Crystal record: In4Ga3BN8 (Pm)

In4Ga3BN8 was built from In4Ga3AlN8 (Pm; itself made from InN by substitution) by replacing Al by B.

We optimised the atoms and lattice with plane-wave PBE in VASP, keeping the symmetry. We then ran the hybrid HSE06@PBE (GPAW) on the result. For comparison we relaxed it with the machine-learned potential MACE-MPA-0.

Computing times, on virtual CPUs of a shared server
Method | k-points | One run
PBE (VASP) | 5×8×3 | not given
mBJ (VASP) | 5×8×3 | not given
HSE06@PBE (GPAW) | 3×4×1 | 2.1 min on 4 CPUs
MACE-MPA-0 | n/a | under 1 s on 1 CPU
One run is the wall time to compute the 16-atom cell from scratch, at fixed geometry with those k-points, plus any analysis of its bands, orbitals and charges, which differs between methods.

A machine-learned potential finds that this structure, once disturbed, distorts and gains at least 64 meV per atom.

Monoclinic, Pm (No. 6), with a = 5.797 Å, b = 3.337 Å, c = 10.774 Å, β = 91.1°
N 1b (0.840, 1/2, 0.5612), 1b (0.170, 1/2, 0.8266), 1b (0.851, 1/2, 0.0875), 1b (0.095, 1/2, 0.3036), 1a (0.310, 0, 0.5407), 1a (0.669, 0, 0.8406), 1a (0.338, 0, 0.0535), 1a (0.711, 0, 0.2781)
B 1b (0.862, 1/2, 0.2325)
Ga 1b (0.174, 1/2, 0.0057), 1b (0.142, 1/2, 0.4896), 1a (0.677, 0, 0.0243)
In 1b (0.830, 1/2, 0.7589), 1a (0.337, 0, 0.7500), 1a (0.323, 0, 0.2502), 1a (0.671, 0, 0.4773)

Property | Method and value
Band gap (eV) | PBE gives 0.31, HSE06@PBE gives 1.27
Formation energy (eV/atom) | PBE gives −0.059, MACE-MPA-0 gives −0.132
Volume per atom (Å³) | PBE gives 13.02, MACE-MPA-0 gives 12.89
Harmonic-mean electron mass (m_e) | PBE gives 0.069
Harmonic-mean hole mass (m_e) | PBE gives 0.15

In PBE the gap is direct; the valence edge is mainly N p; the conduction edge is mainly N s and In s.

At 0 K, MACE-MPA-0 finds it unstable, with imaginary vibration at the zone centre (down to 467i cm⁻¹).